Relaxed structures: Cs3Rb3Cl3IBr2

In Cs3Rb3Cl3IBr2, one Br atom in 6 was replaced by S, Se or Te. All runs used one cell of 36 atoms, in which the atoms and the lattice relaxed.

S substituting for Br in Cs3Rb3Cl3IBr2 (Cmm2), 1 in 6, spin-polarized, relaxed in PBEsol:
36
Lattice="-4.0869 -4.0928 -8.3121 -12.2808 0.0092 0.0054 -0.0092 12.2815 0.003" pbc="T T T"
Br -10.219 -2.057 -6.159
Br -6.15 -2.042 -6.179
Br -6.135 2.046 -6.166
Br -14.327 2.071 -6.154
Br -14.314 6.141 -6.157
S -10.208 6.12 -6.187
I -14.31 -2.051 -6.113
I -10.23 2.086 -6.114
I -6.176 6.141 -6.115
Rb -8.124 -0.042 -4.064
Rb -4.142 0.052 -4.078
Rb -4.046 4.03 -4.065
Rb -12.309 4.185 -4.059
Rb -12.194 8.105 -4.08
Rb -8.275 8.222 -4.065
Rb -12.29 0.015 -3.973
Rb -8.219 4.13 -3.965
Rb -4.1 8.196 -3.982
Cl -6.137 2.051 -2.164
Cl -2.056 2.051 -2.167
Cl -2.043 6.142 -2.175
Cl -10.241 10.241 -2.164
Cl -6.156 10.243 -2.216
Cl -10.235 2.053 -2.114
Cl -6.146 6.142 -2.118
Cl -10.243 6.152 -2.112
Cl -2.057 10.243 -2.116
Cs -4.126 8.217 -0.154
Cs -12.287 0.017 -0.141
Cs -4.155 0.016 -0.11
Cs -12.32 4.137 -0.089
Cs -8.194 4.101 -0.135
Cs -4.053 4.065 -0.11
Cs -12.258 8.158 -0.105
Cs -8.206 8.258 -0.099
Cs -8.13 12.22 -0.09

Se substituting for Br in Cs3Rb3Cl3IBr2 (Cmm2), 1 in 6, spin-polarized, relaxed in PBEsol:
36
Lattice="-4.0922 -4.1018 -8.3341 -12.2903 0.0059 0.0039 -0.0059 12.304 0.0037" pbc="T T T"
Br -10.225 -2.059 -6.18
Br -6.15 -2.045 -6.203
Br -6.139 2.045 -6.184
Br -14.342 2.066 -6.164
Br -14.323 6.145 -6.173
Se -10.207 6.126 -6.188
I -14.326 -2.057 -6.133
I -10.236 2.092 -6.133
I -6.194 6.148 -6.135
Rb -8.13 -0.045 -4.091
Rb -4.146 0.05 -4.097
Rb -4.052 4.039 -4.078
Rb -12.227 8.144 -4.052
Rb -8.26 8.26 -4.057
Rb -12.295 0.012 -3.991
Rb -8.21 4.114 -3.951
Rb -12.337 4.165 -4.044
Rb -4.106 8.207 -4.008
Cl -6.14 2.057 -2.175
Cl -2.054 2.056 -2.176
Cl -2.047 6.143 -2.179
Cl -10.251 10.262 -2.17
Cl -6.152 10.262 -2.234
Cl -10.247 2.054 -2.119
Cl -6.145 6.146 -2.127
Cl -10.256 6.157 -2.093
Cl -2.045 10.26 -2.129
Cs -4.106 8.208 -0.181
Cs -12.296 0.01 -0.142
Cs -8.144 -0.043 -0.12
Cs -4.141 0.034 -0.137
Cs -12.328 4.141 -0.087
Cs -8.199 4.109 -0.126
Cs -4.057 4.071 -0.108
Cs -12.264 8.168 -0.09
Cs -8.227 8.252 -0.116

Te substituting for Br in Cs3Rb3Cl3IBr2 (Cmm2), 1 in 6, spin-polarized, relaxed in PBEsol:
36
Lattice="-4.1109 -4.1122 -8.3771 -12.3358 0.0005 0.0014 -0.0005 12.3364 0.0003" pbc="T T T"
I -14.378 -2.071 -6.169
Br -10.26 -2.054 -6.221
Br -6.17 -2.051 -6.248
Br -6.158 2.042 -6.218
Br -14.4 2.056 -6.185
I -10.27 2.107 -6.173
Te -10.25 6.145 -6.202
Br -14.394 6.155 -6.213
I -6.221 6.163 -6.175
Rb -8.155 -0.045 -4.145
Rb -4.16 0.046 -4.134
Rb -4.069 4.056 -4.106
Rb -4.12 8.221 -4.061
Rb -8.236 8.334 -4.056
Rb -12.329 0.007 -4.025
Rb -12.425 4.126 -4.021
Rb -12.317 8.203 -4.003
Rb -8.2 4.087 -3.93
Cl -6.159 10.302 -2.274
Cl -6.157 2.063 -2.195
Cl -2.057 2.062 -2.188
Cl -2.059 6.146 -2.188
Cl -10.287 10.292 -2.187
Cl -10.291 2.055 -2.133
Cl -10.31 6.155 -2.056
Cl -6.162 6.156 -2.143
Cl -2.035 10.282 -2.149
Cs -8.208 -0.01 -0.183
Cs -4.119 0.065 -0.188
Cs -8.3 8.234 -0.152
Cs -4.083 8.197 -0.234
Cs -12.339 -0.004 -0.143
Cs -12.37 4.143 -0.08
Cs -8.228 4.12 -0.107
Cs -4.075 4.082 -0.11
Cs -12.305 8.178 -0.063
